Computed properties of PtPdCd2 (C2/m)

The starting structure is that of PdAu (R-3m), with Au replaced by Cd and half of the Pd replaced by Pt in one ordered arrangement.

How was it computed?
The geometry is from PBE (VASP, 450 eV cutoff) under symmetry constraints. Single-point runs followed with r2SCAN (our DFT code). Values from the machine-learned potential PET-OMAD-S follow a separate relaxation.

Computing times, on virtual CPUs of a shared Intel Xeon (Granite Rapids) server
Method | k-points | One run
PBE (VASP) | 12×12×7 | not given
r2SCAN (our DFT code) | 12×12×7 | 3 min on 1 CPU
PET-OMAD-S | n/a | under 1 s on 1 CPU
One run is the wall time to compute the 4-atom cell from scratch, at fixed geometry with those k-points, plus any analysis of its bands, orbitals and charges, which differs between methods.

The density of states is a broadened average over interpolated bands, and can be 20% or more from the value at the Fermi level itself. The Fermi velocity is from interpolated bands, which at times puts it 10 to 20% too low.

Where are the atoms?
The crystal is monoclinic (C2/m). Its primitive cell in JSON:
{"lattice_angstrom": [[4.5577, -1.509, -0.0671], [4.5577, 1.509, -0.0671], [-0.914, 0.0, 5.1952]], "species": ["Pd", "Cd", "Cd", "Pt"], "fractional": [[0.0, 0.0, 0.5], [0.7502, 0.7502, 0.7494], [0.2498, 0.2498, 0.2506], [0.5, 0.5, 0.0]]}

What does the calculation predict?
Method | Volume per atom (Å³) | Bulk modulus (GPa) | Density of states at E_F (states/eV per atom) | Mean Fermi velocity (10⁵ m/s)
PBE | 17.82 | n/a | 0.47 | 6.4
PET-OMAD-S | 16.82 | 138 | n/a | n/a
r2SCAN | n/a | n/a | 0.42 | 7.0

It has no band gap in PBE, and the states at the Fermi level are mainly Pd d and Pt d.

What is known of its stability?
At 0 K, PET-OMAD-S finds no imaginary vibration in a supercell of 32 atoms.